Crystal record: CsK2Au3 (P4/mmm)

This crystal was built from CsRb2Au3 (P4/mmm) by replacing Rb by K.

How was it computed?
Structure relaxed by r2SCAN in the program VASP. Also run on that structure: the hybrid HSE06 (VASP). Relaxed separately: PBEsol (VASP) and the machine-learned potential PET-OMat-S.

Computing times, on virtual CPUs of a shared Intel Xeon server
Method | k-points | One run
r2SCAN (VASP) | 9×9×3 | not given
r2SCAN (GPAW) | 9×9×3 | 2.5 min on 8 CPUs
PBEsol (VASP) | 9×9×3 | not given
rSCAN (VASP) | 9×9×3 | not given
TASK (GPAW) | 9×9×3 | 3.1 min on 2 CPUs
HSE06 (VASP) | 5×5×2 | not given
PET-OMat-S | n/a | under 1 s on 1 CPU
One run is the wall time to compute the 6-atom cell from scratch, at fixed geometry with those k-points, plus any analysis of its bands, orbitals and charges, which differs between methods.

Where are the atoms?
The crystal is tetragonal (P4/mmm). Its primitive cell in POSCAR format:
CsK2Au3
1.0
4.0587 0 0
0 4.0587 0
0 0 11.9905
K Cs Au
2 1 3
Direct
0 0 0.3428
0 0 0.6572
0 0 0
0.5 0.5 0.5
0.5 0.5 0.1941
0.5 0.5 0.8059

What does the calculation predict?
Property | r2SCAN | HSE06 | PBEsol | PET-OMat-S
Band gap (eV) | 0.26 | 0.00 | 0.00 | n/a
Formation energy (eV/atom) | −0.328 | n/a | −0.134 | −0.308
Volume per atom (Å³) | 32.92 | n/a | 31.12 | 35.21
Bulk modulus (GPa) | n/a | n/a | 18 | 13
Shear modulus (GPa) | n/a | n/a | 8 | 8
Debye temperature from elasticity (K) | n/a | n/a | 113 | 110
Highest TO phonon at Γ (cm⁻¹) | 141 | n/a | 144 | 130

TASK in the program GPAW disagrees on the band gap, giving 1.61 eV.

What is known of its stability?
At 0 K, r2SCAN finds no imaginary vibration at the zone centre.